Relaxed structures: NbC

In NbC, one C atom in 16 was replaced by B, F or P. All runs used one cell of 32 atoms, in which the atoms and the lattice relaxed.

B substituting for C in NbC (Fm-3m), 1 in 16, relaxed in PBEsol (VASP):
{"group": "Im-3m", "cell": {"a": 8.912}, "sites": [["B", "2a", 0, 0, 0], ["C", "6b", 0, 0, 0.5], ["C", "24h", 0, 0.2501, 0.2501], ["Nb", "8c", 0.25, 0.25, 0.25], ["Nb", "12d", 0, 0.25, 0.5], ["Nb", "12e", 0, 0, 0.2526]]}

F substituting for C in NbC (Fm-3m), 1 in 16, relaxed in PBEsol (VASP):
{"group": "Im-3m", "cell": {"a": 8.939}, "sites": [["C", "6b", 0, 0, 0.5], ["C", "24h", 0, 0.2477, 0.2477], ["F", "2a", 0, 0, 0], ["Nb", "8c", 0.25, 0.25, 0.25], ["Nb", "12d", 0, 0.25, 0.5], ["Nb", "12e", 0, 0, 0.2736]]}

P substituting for C in NbC (Fm-3m), 1 in 16, relaxed in PBEsol (VASP):
{"group": "Im-3m", "cell": {"a": 8.982}, "sites": [["C", "6b", 0, 0, 0.5], ["C", "24h", 0, 0.2501, 0.2501], ["Nb", "8c", 0.25, 0.25, 0.25], ["Nb", "12d", 0, 0.25, 0.5], ["Nb", "12e", 0, 0, 0.2692], ["P", "2a", 0, 0, 0]]}
